Ti2Ni4InGa (P4/mmm)

The starting structure is that of Ni2MnGa (P4/mmm), with half of the Ga replaced by In and Mn replaced by Ti in one ordered arrangement.

Method
The geometry is from r2SCAN (our DFT code, 500 eV cutoff) under symmetry constraints. Values from the hybrid HSE06 (our DFT code), PBEsol (our DFT code) and the machine-learned potential PET-OMat-S follow a separate relaxation.

Computing times, on virtual CPUs of a shared AMD EPYC server
Method | k-points | One run
r2SCAN (our DFT code) | 9×9×6 | 47 s on 1 CPU
r2SCAN (VASP) | 9×9×6 | not given
PBEsol (our DFT code) | 9×9×6 | 43 s on 1 CPU
r2SCAN (our DFT code, second run) | 9×9×6 | 30 s on 1 CPU
MS1 (VASP) | 9×9×6 | not given
HSEsol (our DFT code) | 7×7×5 | 49 s on 4 CPUs
HSE06 (our DFT code) | 7×7×5 | 49 s on 4 CPUs
PET-OMat-S | n/a | under 1 s on 1 CPU
One run is the wall time to compute the 8-atom cell from scratch, at fixed geometry with those k-points, plus any analysis of its bands, orbitals and charges, which differs between methods.

The properties listed below are for a state with no moment on Ni. HSE06 tends to make a metal's bands too wide and its moments too large, so a GGA is often nearer to measurement. The density of states is a broadened average over interpolated bands, and can be 20% or more from the value at the Fermi level itself. A review of the runs doubts the density of states from HSE06 (our DFT code) and HSEsol (our DFT code), as the k-mesh, or the interpolation on it, may be too coarse.

Properties
Property | r2SCAN | HSE06 | PBEsol | PET-OMat-S
Formation energy (eV/atom) | −0.314 | −0.308 | −0.338 | −0.298
Volume per atom (Å³) | 13.41 | 13.35 | 13.24 | 13.74
Bulk modulus (GPa) | n/a | n/a | 167 | 145
Density of states at E_F (states/eV per atom) | 0.96 | 0.58 | 1.02 | n/a
Shear modulus (GPa) | n/a | n/a | 51 | 38
Debye temperature from elasticity (K) | n/a | n/a | 357 | 311
Highest phonon at Γ (cm⁻¹) | 274 | 272 | 271 | 245

It has no band gap in r2SCAN, and the states at the Fermi level are mainly Ti d and Ni d. It has none in HSEsol or HSE06 either.

Stability
At 0 K, r2SCAN finds no imaginary vibration at the zone centre.

Structure
The crystal is tetragonal, P4/mmm (No. 123), with a = 4.103 Å, c = 6.375 Å. Its sites are Ti 1a (0, 0, 0), 1b (0, 0, 1/2); Ni 4i (0, 1/2, 0.272); Ga 1d (1/2, 1/2, 1/2); In 1c (1/2, 1/2, 0).